Relaxed structures: CuInSn

Hydrostatic pressure was applied to CuInSn. The atoms and the lattice relaxed at each pressure.

CuInSn (I4mm), unstable to distortion according to a learned potential, relaxed in r2SCAN (VASP):
{"group": "I4mm", "cell": {"a": 3.152, "c": 12.539}, "sites": [["Cu", "2a", 0, 0, 0.0007], ["In", "2a", 0, 0, 0.64], ["Sn", "2a", 0, 0, 0.3594]]}

CuInSn (I4mm), unstable to distortion according to a learned potential, relaxed in PBE (VASP):
{"group": "I4mm", "cell": {"a": 3.216, "c": 12.496}, "sites": [["Cu", "2a", 0, 0, 0.9994], ["In", "2a", 0, 0, 0.6423], ["Sn", "2a", 0, 0, 0.3582]]}

CuInSn (I4mm), at 1 GPa, relaxed in r2SCAN (VASP):
{"group": "I4mm", "cell": {"a": 3.134, "c": 12.472}, "sites": [["Cu", "2a", 0, 0, 0.0007], ["In", "2a", 0, 0, 0.6407], ["Sn", "2a", 0, 0, 0.3585]]}

CuInSn (I4mm), at 1 GPa, relaxed in PBE (VASP):
{"group": "I4mm", "cell": {"a": 3.197, "c": 12.414}, "sites": [["Cu", "2a", 0, 0, 0.9997], ["In", "2a", 0, 0, 0.6429], ["Sn", "2a", 0, 0, 0.3574]]}

CuInSn (I4mm), at 2 GPa, relaxed in r2SCAN (VASP):
{"group": "I4mm", "cell": {"a": 3.116, "c": 12.421}, "sites": [["Cu", "2a", 0, 0, 0.001], ["In", "2a", 0, 0, 0.6413], ["Sn", "2a", 0, 0, 0.3578]]}

CuInSn (I4mm), at 2 GPa, relaxed in PBE (VASP):
{"group": "I4mm", "cell": {"a": 3.18, "c": 12.344}, "sites": [["Cu", "2a", 0, 0, 0.9999], ["In", "2a", 0, 0, 0.6433], ["Sn", "2a", 0, 0, 0.3568]]}

CuInSn (I4mm), at 3 GPa, relaxed in r2SCAN (VASP):
{"group": "I4mm", "cell": {"a": 3.101, "c": 12.364}, "sites": [["Cu", "2a", 0, 0, 0.0011], ["In", "2a", 0, 0, 0.6418], ["Sn", "2a", 0, 0, 0.3572]]}

CuInSn (I4mm), at 3 GPa, relaxed in PBE (VASP):
{"group": "I4mm", "cell": {"a": 3.164, "c": 12.281}, "sites": [["Cu", "2a", 0, 0, 0.0001], ["In", "2a", 0, 0, 0.6437], ["Sn", "2a", 0, 0, 0.3562]]}
